Tetragonal Ta10VMo from first principles

Ta10VMo was modelled from Ta5W (P4/mmm) by replacing W by V, then replacing 50% of the V by Mo in an ordered pattern.

Method
Our DFT code relaxed the cell in r2SCAN, with our DFT code's soft PAW datasets, plane waves to 500 eV, Gaussian smearing of 0.1 eV. A copy was also relaxed with the hybrid HSE06 (our DFT code), PBEsol (our DFT code) and the machine-learned potential MACE-MPA-0.

Computing times, on virtual CPUs of a shared AMD EPYC server
Method | k-points | One run
r2SCAN (our DFT code) | 7×7×7 | 1.7 min on 1 CPU
PBEsol (our DFT code) | 7×7×7 | 73 s on 1 CPU
MS2 (GPAW) | 7×7×7 | not given
HSE06 (our DFT code) | 7×7×7 | 69 s on 16 CPUs
MACE-MPA-0 | n/a | under 1 s on 1 CPU
PBEsol+DMFT (w2dynamics) | 8×8×8 | not given
One run is the wall time to compute the 12-atom cell from scratch, at fixed geometry with those k-points, plus any analysis of its bands, orbitals and charges, which differs between methods. DMFT's k-points and times are for primitive cells, which can have fewer atoms, and one run covers its bands and all the iterations of its loop.

HSE06 tends to make a metal's bands too wide and its moments too large, so a GGA is often nearer to measurement. The density of states is a broadened average over interpolated bands, and can be 20% or more from the value at the Fermi level itself.

Structure
{"space_group": "I4/mmm (No. 139)", "abc_angstrom": [4.61, 4.61, 19.708], "angles": [90, 90, 90], "sites": [["Ta", "4d", 0, 0.5, 0.25], ["Ta", "8g", 0, 0.5, 0.0782], ["Ta", "4e", 0, 0, 0.3339], ["Ta", "4e", 0, 0, 0.1642], ["Mo", "2b", 0, 0, 0.5], ["V", "2a", 0, 0, 0]]}

Properties
Property | r2SCAN | HSE06 | PBEsol | MACE-MPA-0
Formation energy (eV/atom) | −0.022 | −0.035 | −0.018 | −0.022
Volume per atom (Å³) | 17.45 | 17.47 | 17.10 | 17.68
Bulk modulus (GPa) | n/a | n/a | 210 | 207
Density of states within 0.4 eV of E_F (states/eV per atom) | 1.22 | 1.00 | 1.26 | n/a
Shear modulus (GPa) | n/a | n/a | 69 | 42
Debye temperature from elasticity (K) | n/a | n/a | 271 | 213

It has no band gap in r2SCAN, and the states at the Fermi level are mainly Ta d. It has none in HSE06 either. Dynamical mean-field theory (PBEsol+DMFT in w2dynamics; U = 3.2 eV and J = 0.53 eV on Mo d; U = 4.9 eV and J = 0.64 eV on V d) describes the paramagnet at 600 K. Such results depend on U and J. The paramagnet is a Fermi liquid. It has a mass enhancement of 1.1 and no large unscreened d moment.

Stability
At 0 K, r2SCAN finds no imaginary vibration at the zone centre.